Relaxed structures: PbSnTe2

The outermost plane of Sn on both faces of a (110) film of PbSnTe2 was replaced by Zn, Ge or Cd. The film has 12 atoms in its cell. They relaxed, at the in-plane lattice that an earlier step gave it.

A (110) film of PbSnTe2, about 10 Å thick ({100} on the underlying cubic axes), relaxed in PBEsol (VASP):
12
Lattice="6.3688 0 0 0 6.3659 0 0 0 19.371" pbc="T T F"
Te 0 3.183 6.514
Pb 0 0 6.598
Te 3.184 0 6.599
Sn 3.184 3.183 6.68
Te 0 0 9.686
Sn 3.184 0 9.686
Pb 0 3.183 9.686
Te 3.184 3.183 9.686
Sn 3.184 3.183 12.691
Pb 0 0 12.773
Te 3.184 0 12.772
Te 0 3.183 12.857

A (110) film of PbSnTe2, about 10 Å thick ({100} on the underlying cubic axes), with Zn for the outermost Sn, relaxed in PBEsol (VASP):
12
Lattice="6.3688 0 0 0 6.3659 0 0 0 19.3625" pbc="T T F"
Te 0 3.183 6.495
Pb 0 0 6.59
Te 3.184 0 6.592
Zn 3.184 3.183 6.942
Te 0 0 9.681
Sn 3.184 0 9.681
Pb 0 3.183 9.681
Te 3.184 3.183 9.681
Zn 3.184 3.183 12.421
Pb 0 0 12.773
Te 3.184 0 12.771
Te 0 3.183 12.868

A (110) film of PbSnTe2, about 10 Å thick ({100} on the underlying cubic axes), with Ge for the outermost Sn, relaxed in PBEsol (VASP):
12
Lattice="6.3688 0 0 0 6.3659 0 0 0 19.3625" pbc="T T F"
Te 0 3.183 6.533
Pb 0 0 6.586
Te 3.184 0 6.61
Ge 3.184 3.183 6.861
Te 0 0 9.681
Sn 3.184 0 9.681
Pb 0 3.183 9.681
Te 3.184 3.183 9.681
Ge 3.184 3.183 12.501
Pb 0 0 12.776
Te 3.184 0 12.752
Te 0 3.183 12.83

A (110) film of PbSnTe2, about 10 Å thick ({100} on the underlying cubic axes), with Cd for the outermost Sn, relaxed in PBEsol (VASP):
12
Lattice="6.3688 0 0 0 6.3659 0 0 0 19.3625" pbc="T T F"
Te 3.184 0 6.541
Te 0 3.183 6.459
Pb 0 0 6.589
Cd 3.184 3.183 6.77
Te 0 0 9.681
Sn 3.184 0 9.681
Pb 0 3.183 9.681
Te 3.184 3.183 9.681
Cd 3.184 3.183 12.593
Pb 0 0 12.774
Te 3.184 0 12.822
Te 0 3.183 12.904
